Relaxed structures: RbLiTe

In RbLiTe, a fraction x of the Rb atoms was replaced by K. Every composition used one cell of 12 atoms with 4 of these sites, and the atoms and the lattice relaxed.

RbLiTe (P4/nmm), relaxed in HSE06 (our DFT code):
{"group": "P4/nmm", "origin": 2, "cell": {"a": 4.946, "c": 7.956}, "sites": [["Li", "2a", 0.25, 0.75, 0], ["Rb", "2c", 0.25, 0.25, 0.6658], ["Te", "2c", 0.25, 0.25, 0.1862]]}

RbLiTe (P4/nmm), relaxed in PBEsol (our DFT code):
{"group": "P4/nmm", "origin": 2, "cell": {"a": 4.889, "c": 7.859}, "sites": [["Li", "2a", 0.25, 0.75, 0], ["Rb", "2c", 0.25, 0.25, 0.6648], ["Te", "2c", 0.25, 0.25, 0.188]]}

RbLiTe (P4/nmm), relaxed in LDA (GPAW):
{"group": "P4/nmm", "origin": 2, "cell": {"a": 4.81, "c": 7.71}, "sites": [["Li", "2a", 0.25, 0.75, 0], ["Rb", "2c", 0.25, 0.25, 0.6634], ["Te", "2c", 0.25, 0.25, 0.1897]]}

RbLiTe (P4/nmm), relaxed in r2SCAN+D3(BJ) (our DFT code):
{"group": "P4/nmm", "origin": 2, "cell": {"a": 4.907, "c": 7.868}, "sites": [["Li", "2a", 0.25, 0.75, 0], ["Rb", "2c", 0.25, 0.25, 0.6624], ["Te", "2c", 0.25, 0.25, 0.1884]]}

KRb3Li4Te4 (I4mm), relaxed in PBEsol (our DFT code):
{"group": "I4mm", "cell": {"a": 6.875, "c": 15.635}, "sites": [["K", "2a", 0, 0, 0.9118], ["Li", "8c", 0.2485, 0.2485, 0.2504], ["Rb", "2a", 0, 0, 0.4206], ["Rb", "4b", 0, 0.5, 0.0816], ["Te", "2a", 0, 0, 0.153], ["Te", "2a", 0, 0, 0.6581], ["Te", "4b", 0, 0.5, 0.3459]]}

KRb3Li4Te4 (I4mm), relaxed in r2SCAN (our DFT code):
{"group": "I4mm", "cell": {"a": 6.971, "c": 15.812}, "sites": [["K", "2a", 0, 0, 0.9115], ["Li", "8c", 0.2486, 0.2486, 0.2504], ["Rb", "2a", 0, 0, 0.4209], ["Rb", "4b", 0, 0.5, 0.0814], ["Te", "2a", 0, 0, 0.1531], ["Te", "2a", 0, 0, 0.6585], ["Te", "4b", 0, 0.5, 0.3457]]}

KRbLi2Te2 (P4mm), relaxed in HSE06 (our DFT code):
{"group": "P4mm", "cell": {"a": 4.887, "c": 7.865}, "sites": [["K", "1b", 0.5, 0.5, 0.3284], ["Li", "2c", 0, 0.5, 0.0016], ["Rb", "1a", 0, 0, 0.6624], ["Te", "1a", 0, 0, 0.1941], ["Te", "1b", 0.5, 0.5, 0.812]]}

KRbLi2Te2 (P4mm), relaxed in PBEsol (our DFT code):
{"group": "P4mm", "cell": {"a": 4.833, "c": 7.775}, "sites": [["K", "1b", 0.5, 0.5, 0.3302], ["Li", "2c", 0, 0.5, 0.0014], ["Rb", "1a", 0, 0, 0.6619], ["Te", "1a", 0, 0, 0.1954], ["Te", "1b", 0.5, 0.5, 0.8096]]}

KRbLi2Te2 (P4mm), relaxed in LDA (GPAW):
{"group": "P4mm", "cell": {"a": 4.75, "c": 7.617}, "sites": [["K", "1b", 0.5, 0.5, 0.3318], ["Li", "2c", 0, 0.5, 0.0014], ["Rb", "1a", 0, 0, 0.6613], ["Te", "1a", 0, 0, 0.1971], ["Te", "1b", 0.5, 0.5, 0.8071]]}

KRbLi2Te2 (P4mm), relaxed in r2SCAN+D3(BJ) (our DFT code):
{"group": "P4mm", "cell": {"a": 4.85, "c": 7.766}, "sites": [["K", "1b", 0.5, 0.5, 0.3323], ["Li", "2c", 0, 0.5, 0.0014], ["Rb", "1a", 0, 0, 0.6606], ["Te", "1a", 0, 0, 0.1957], ["Te", "1b", 0.5, 0.5, 0.8086]]}

K3RbLi4Te4 (I4mm), relaxed in PBEsol (our DFT code):
{"group": "I4mm", "cell": {"a": 6.796, "c": 15.413}, "sites": [["K", "2a", 0, 0, 0.5855], ["K", "4b", 0, 0.5, 0.4166], ["Li", "8c", 0.2486, 0.2486, 0.2503], ["Rb", "2a", 0, 0, 0.0782], ["Te", "2a", 0, 0, 0.3515], ["Te", "2a", 0, 0, 0.8455], ["Te", "4b", 0, 0.5, 0.1525]]}

K3RbLi4Te4 (I4mm), relaxed in r2SCAN (our DFT code):
{"group": "I4mm", "cell": {"a": 6.885, "c": 15.564}, "sites": [["K", "2a", 0, 0, 0.5856], ["K", "4b", 0, 0.5, 0.4165], ["Li", "8c", 0.2487, 0.2487, 0.2503], ["Rb", "2a", 0, 0, 0.0781], ["Te", "2a", 0, 0, 0.3516], ["Te", "2a", 0, 0, 0.8452], ["Te", "4b", 0, 0.5, 0.1527]]}

KLiTe (P4/nmm), relaxed in HSE06 (our DFT code):
{"group": "P4/nmm", "origin": 2, "cell": {"a": 4.826, "c": 7.721}, "sites": [["K", "2c", 0.25, 0.25, 0.6655], ["Li", "2a", 0.25, 0.75, 0], ["Te", "2c", 0.25, 0.25, 0.1976]]}

KLiTe (P4/nmm), relaxed in r2SCAN+D3(BJ) (our DFT code):
{"group": "P4/nmm", "origin": 2, "cell": {"a": 4.785, "c": 7.626}, "sites": [["K", "2c", 0.25, 0.25, 0.6641], ["Li", "2a", 0.25, 0.75, 0], ["Te", "2c", 0.25, 0.25, 0.2002]]}
